CdZn3SeTe3 (Pmm2)

The starting structure is that of ZnTe (F-43m), with 1/4 of the Zn replaced by Cd and 1/4 of the Te replaced by Se in one ordered arrangement.

The geometry is from PBEsol (VASP, 450 eV cutoff) under symmetry constraints. Single-point runs followed with the hybrid HSE06 (VASP). Values from the machine-learned potential MACE-MPA-0 follow a separate relaxation.

Computing times, on virtual CPUs of a shared server
Method | k-points | One run
PBEsol (VASP) | 6×3×4 | 2.3 min on 1 CPU
r2SCAN (VASP) | 6×3×4 | 9.7 min on 2 CPUs
HSE06 (VASP) | 3×2×2 | 3.6 min on 2 CPUs
MACE-MPA-0 | n/a | under 1 s on 1 CPU
One run is the wall time to compute the 8-atom cell from scratch, at fixed geometry with those k-points, plus any analysis of its bands, orbitals and charges, which differs between methods.

Spin-orbit coupling is left out of the properties listed below, though the crystal holds Te.

data_CdZn3SeTe3
_symmetry_space_group_name_H-M 'Pmm2'
_symmetry_Int_Tables_number 25
_cell_length_a 4.3
_cell_length_b 8.56
_cell_length_c 6.079
_cell_angle_alpha 90
_cell_angle_beta 90
_cell_angle_gamma 90
loop_
_atom_site_label
_atom_site_fract_x
_atom_site_fract_y
_atom_site_fract_z
Zn1 0 0 0.4921
Zn2 0.5 0.2547 0.9918
Se1 0.5 0.5 0.7791
Cd1 0 0.5 0.5258
Te1 0.5 0 0.7417
Te2 0 0.2459 0.2389

Property | PBEsol | HSE06 | MACE-MPA-0
Band gap (eV) | 0.91 | 1.95 | n/a
Formation energy (eV/atom) | −0.441 | n/a | −0.536
Volume per atom (Å³) | 27.97 | n/a | 29.79
Bulk modulus (GPa) | 51 | n/a | 45
Harmonic-mean electron mass (m_e) | 0.075 | n/a | n/a

In PBEsol the gap is direct; the valence edge is mainly Te p; the conduction edge is mainly Zn s and Te s. Local-orbital RPBE in the program SIESTA disagrees on the volume per atom, giving 31.88 Å³.

At 0 K, PBEsol finds no imaginary vibration at the zone centre.